Computed properties of Mg3La3TlGa2 (P-6)

Mg3La3TlGa2 was derived from MgLaTl (P-62m) by replacing 66.7% of the Tl by Ga in an ordered pattern.

How was it computed?
The DFT code relaxed the cell in PBE, with the DFT code's soft PAW datasets, plane waves to 420 eV, Gaussian smearing of 0.1 eV. A copy was also relaxed with the machine-learned potential PET-OMat-S.

Computing times, on virtual CPUs of a shared Intel Xeon (Granite Rapids) server
Method | k-points | One run
PBE | 4×4×6 | 96 s on 1 CPU
HSE06 | 3×3×3 | 3.8 min on 2 CPUs
PET-OMat-S | n/a | under 1 s on 1 CPU
One run is the wall time to compute the 9-atom cell from scratch, at fixed geometry with those k-points, plus any analysis of its bands, orbitals and charges, which differs between methods.

Where are the atoms?
The crystal is hexagonal (P-6). Its primitive cell in fractional coordinates:
a, b, c = 7.713, 7.713, 4.697 Å; α, β, γ = 90°, 90°, 120°
Mg 0.9939 0.7584 0.5
Mg 0.2416 0.2355 0.5
Mg 0.7645 0.0061 0.5
La 0.5869 0.5771 0
La 0.4229 0.0099 0
La 0.9901 0.4131 0
Tl 0.3333 0.6667 0.5
Ga 0 0 0
Ga 0.6667 0.3333 0.5

What does the calculation predict?
Property | PBE | PET-OMat-S
Formation energy (eV/atom) | −0.442 | −0.438
Volume per atom (Å³) | 26.89 | 26.83
Bulk modulus (GPa) | 49 | 47
Shear modulus (GPa) | 32 | 29

It has no band gap in PBE.

What is known of its stability?
At 0 K, PBE finds no imaginary vibration at the zone centre. Its PBE energy of mixing from MgLaTl and MgLaGa in the P-62m structure is +10 meV/atom.